Computed properties of Ag2CoSb (Fm-3m)

This crystal was modelled from Cu2NiSn (Fm-3m; itself made from Cu3Sn by substitution) by replacing Cu by Ag, then replacing Ni by Co, then replacing Sn by Al, then replacing Al by Sb.

Method
The geometry is from PBE (VASP, 450 eV cutoff) under symmetry constraints. Single-point runs followed with r2SCAN+rVV10 (VASP). Values from the machine-learned potential PET-OMat-S follow a separate relaxation.

Computing times, on virtual CPUs of a shared server
Method | k-points | One run
PBE (VASP) | 10×10×10 | 71 s on 1 CPU
r2SCAN+rVV10 (VASP) | 10×10×10 | 9.6 min on 1 CPU
PET-OMat-S | n/a | under 1 s on 1 CPU
One run is the wall time to compute the 4-atom cell from scratch, at fixed geometry with those k-points, plus any analysis of its bands, orbitals and charges, which differs between methods.

A machine-learned potential finds that this structure, once disturbed, distorts and gains at least 273 meV per atom. The density of states is a broadened average over interpolated bands, and can be 20% or more from the value at the Fermi level itself. The Fermi velocity is from interpolated bands, which at times puts it 10 to 20% too low. Bulk Ag2CoSb was computed with parallel spins. At its relaxed geometry under PBE, the lower of two antiparallel starts ends about 85 meV per magnetic atom lower, so the moment, gap and stability given are not the ground state's.

Structure
The crystal is cubic (Fm-3m). Its primitive cell in fractional coordinates:
a, b, c = 4.675, 4.675, 4.675 Å; α, β, γ = 60°, 60°, 60°
Co 0.5 0.5 0.5
Ag 0.75 0.75 0.75
Ag 0.25 0.25 0.25
Sb 0 0 0

Properties
Property | PBE | PET-OMat-S | r2SCAN+rVV10
Formation energy (eV/atom) | 0.463 | 0.437 | n/a
Spin moment per atom (μB) | 0.35 | n/a | 0.51
Volume per atom (Å³) | 18.06 | 18.34 | n/a
Density of states at E_F (states/eV per atom) | 1.50 | n/a | 0.25
Mean Fermi velocity (10⁵ m/s) | 1.7 | n/a | 5.5

It has no band gap in PBE, and the states at the Fermi level are mainly Co d. PBE in the program Quantum ESPRESSO has no result, as it failed a test of convergence. All-electron PBE in the program FLEUR has no result, as it didn't converge within the allowed steps.

Stability
At 0 K, PET-OMat-S finds it unstable against strain. In PBE it is unstable against its elements.